Relaxed structures: NbSe2

The crystal structure of NbSe2 was changed from trigonal prismatic (2H) to octahedral (1T) or pyrite. The composition was held, and the atoms and the lattice relaxed within each structure's symmetry.

NbSe2 (P-3m1), relaxed in LDA (GPAW):
{"group": "P-3m1", "cell": {"a": 3.395, "c": 6.048}, "sites": [["Nb", "1a", 0, 0, 0], ["Se", "2d", "1/3", "2/3", 0.2749]]}

NbSe2 (Pa-3), unstable to distortion according to a learned potential, relaxed in LDA (GPAW):
{"group": "Pa-3", "cell": {"a": 6.274}, "sites": [["Nb", "4a", 0, 0, 0], ["Se", "8c", 0.1403, 0.6403, 0.8597]]}
